Crystal record: CaBi2NbO6 (R3)

CaBi2NbO6 was derived from CaBi2SnO6 (R3) by replacing Sn by Nb.

The geometry is from r2SCAN (VASP, 520 eV cutoff) under symmetry constraints. Values from PBEsol (VASP) and the machine-learned potential SevenNet-l3i5 follow a separate relaxation.

Computing times, on virtual CPUs of a shared Intel Xeon server
Method | k-points | One run
r2SCAN (VASP) | 7×7×7 | not given
r2SCAN (GPAW) | 7×7×7 | 7.9 min on 8 CPUs
PBEsol (VASP) | 7×7×7 | not given
SCAN (VASP) | 7×7×7 | not given
HSE06 (VASP) | 6×6×6 | not given
SevenNet-l3i5 | n/a | under 1 s on 1 CPU
One run is the wall time to compute the 10-atom cell from scratch, at fixed geometry with those k-points, plus any analysis of its bands, orbitals and charges, which differs between methods. HSE06 (VASP) takes its exact exchange from every second k-point along each axis.

A machine-learned potential finds that this structure, once disturbed, distorts and gains at least 21 meV per atom. The density of states is a broadened average over interpolated bands, and can be 20% or more from the value at the Fermi level itself.

data_CaBi2NbO6
_symmetry_space_group_name_H-M 'R3'
_symmetry_Int_Tables_number 146
_cell_length_a 6.023
_cell_length_b 6.023
_cell_length_c 13.767
_cell_angle_alpha 90
_cell_angle_beta 90
_cell_angle_gamma 120
loop_
_atom_site_label
_atom_site_fract_x
_atom_site_fract_y
_atom_site_fract_z
O1 0.0156 0.4093 0.2293
O2 0.3052 0.3935 0.0638
Ca1 0 0 0.9945
Nb1 0 0 0.5091
Bi1 0 0 0.7433
Bi2 0 0 0.2796

Property | Method and value
Formation energy (eV/atom) | r2SCAN gives −2.164, PBEsol gives −2.078, SevenNet-l3i5 gives −1.952
Volume per atom (Å³) | r2SCAN gives 14.42, PBEsol gives 14.11, SevenNet-l3i5 gives 15.06
Bulk modulus (GPa) | SevenNet-l3i5 gives 58
Density of states at E_F (states/eV per atom) | r2SCAN gives 0.21, PBEsol gives 0.22

It has no band gap in r2SCAN, and the states at the Fermi level are mainly Bi p, O p and Nb d. It has none in HSE06 either.

At 0 K, SevenNet-l3i5 finds no imaginary vibration at the zone centre.